Relaxed structures: NbRu3

In NbRu3, one Ru atom in 24 was replaced by Li or Al. All runs used one cell of 32 atoms, in which the atoms and the lattice relaxed.

Li substituting for Ru in NbRu3 (Pm-3m), 1 in 24, relaxed in r2SCAN:
{"group": "P4/mmm", "cell": {"a": 7.755, "c": 7.701}, "sites": [["Li", "1a", 0, 0, 0], ["Nb", "4j", 0.2537, 0.2537, 0], ["Nb", "4k", 0.2502, 0.2502, 0.5], ["Ru", "1b", 0, 0, 0.5], ["Ru", "1c", 0.5, 0.5, 0], ["Ru", "1d", 0.5, 0.5, 0.5], ["Ru", "2e", 0, 0.5, 0.5], ["Ru", "2f", 0, 0.5, 0], ["Ru", "8s", 0, 0.2486, 0.2505], ["Ru", "8t", 0.2499, 0.5, 0.2496]]}

Li substituting for Ru in NbRu3 (Pm-3m), 1 in 24, relaxed in PBEsol:
{"group": "P4/mmm", "cell": {"a": 7.712, "c": 7.665}, "sites": [["Li", "1a", 0, 0, 0], ["Nb", "4j", 0.2532, 0.2532, 0], ["Nb", "4k", 0.2504, 0.2504, 0.5], ["Ru", "1b", 0, 0, 0.5], ["Ru", "1c", 0.5, 0.5, 0], ["Ru", "1d", 0.5, 0.5, 0.5], ["Ru", "2e", 0, 0.5, 0.5], ["Ru", "2f", 0, 0.5, 0], ["Ru", "8s", 0, 0.2487, 0.2508], ["Ru", "8t", 0.2499, 0.5, 0.2494]]}

Li substituting for Ru in NbRu3 (Pm-3m), 1 in 24, relaxed in r2SCAN+D3(BJ):
{"group": "P4/mmm", "cell": {"a": 7.722, "c": 7.672}, "sites": [["Li", "1a", 0, 0, 0], ["Nb", "4j", 0.2533, 0.2533, 0], ["Nb", "4k", 0.2502, 0.2502, 0.5], ["Ru", "1b", 0, 0, 0.5], ["Ru", "1c", 0.5, 0.5, 0], ["Ru", "1d", 0.5, 0.5, 0.5], ["Ru", "2e", 0, 0.5, 0.5], ["Ru", "2f", 0, 0.5, 0], ["Ru", "8s", 0, 0.2483, 0.2501], ["Ru", "8t", 0.2499, 0.5, 0.2496]]}

Li substituting for Ru in NbRu3 (Pm-3m), 1 in 24, relaxed in HSE06:
{"group": "P4/mmm", "cell": {"a": 7.71, "c": 7.65}, "sites": [["Li", "1a", 0, 0, 0], ["Nb", "4j", 0.255, 0.255, 0], ["Nb", "4k", 0.2496, 0.2496, 0.5], ["Ru", "1b", 0, 0, 0.5], ["Ru", "1c", 0.5, 0.5, 0], ["Ru", "1d", 0.5, 0.5, 0.5], ["Ru", "2e", 0, 0.5, 0.5], ["Ru", "2f", 0, 0.5, 0], ["Ru", "8s", 0, 0.2485, 0.2501], ["Ru", "8t", 0.2496, 0.5, 0.25]]}

Al substituting for Ru in NbRu3 (Pm-3m), 1 in 24, relaxed in r2SCAN:
{"group": "P4/mmm", "cell": {"a": 7.786, "c": 7.672}, "sites": [["Al", "1a", 0, 0, 0], ["Nb", "4j", 0.2581, 0.2581, 0], ["Nb", "4k", 0.2475, 0.2475, 0.5], ["Ru", "1b", 0, 0, 0.5], ["Ru", "1c", 0.5, 0.5, 0], ["Ru", "1d", 0.5, 0.5, 0.5], ["Ru", "2e", 0, 0.5, 0.5], ["Ru", "2f", 0, 0.5, 0], ["Ru", "8s", 0, 0.2504, 0.2483], ["Ru", "8t", 0.2498, 0.5, 0.2514]]}

Al substituting for Ru in NbRu3 (Pm-3m), 1 in 24, relaxed in PBEsol:
{"group": "P4/mmm", "cell": {"a": 7.742, "c": 7.64}, "sites": [["Al", "1a", 0, 0, 0], ["Nb", "4j", 0.2576, 0.2576, 0], ["Nb", "4k", 0.2482, 0.2482, 0.5], ["Ru", "1b", 0, 0, 0.5], ["Ru", "1c", 0.5, 0.5, 0], ["Ru", "1d", 0.5, 0.5, 0.5], ["Ru", "2e", 0, 0.5, 0.5], ["Ru", "2f", 0, 0.5, 0], ["Ru", "8s", 0, 0.2504, 0.249], ["Ru", "8t", 0.2497, 0.5, 0.251]]}

Al substituting for Ru in NbRu3 (Pm-3m), 1 in 24, relaxed in r2SCAN+D3(BJ):
{"group": "P4/mmm", "cell": {"a": 7.753, "c": 7.643}, "sites": [["Al", "1a", 0, 0, 0], ["Nb", "4j", 0.2578, 0.2578, 0], ["Nb", "4k", 0.2478, 0.2478, 0.5], ["Ru", "1b", 0, 0, 0.5], ["Ru", "1c", 0.5, 0.5, 0], ["Ru", "1d", 0.5, 0.5, 0.5], ["Ru", "2e", 0, 0.5, 0.5], ["Ru", "2f", 0, 0.5, 0], ["Ru", "8s", 0, 0.2501, 0.2482], ["Ru", "8t", 0.2497, 0.5, 0.2512]]}

Al substituting for Ru in NbRu3 (Pm-3m), 1 in 24, relaxed in HSE06:
{"group": "P4/mmm", "cell": {"a": 7.75, "c": 7.606}, "sites": [["Al", "1a", 0, 0, 0], ["Nb", "4j", 0.26, 0.26, 0], ["Nb", "4k", 0.2454, 0.2454, 0.5], ["Ru", "1b", 0, 0, 0.5], ["Ru", "1c", 0.5, 0.5, 0], ["Ru", "1d", 0.5, 0.5, 0.5], ["Ru", "2e", 0, 0.5, 0.5], ["Ru", "2f", 0, 0.5, 0], ["Ru", "8s", 0, 0.2515, 0.247], ["Ru", "8t", 0.2501, 0.5, 0.2522]]}
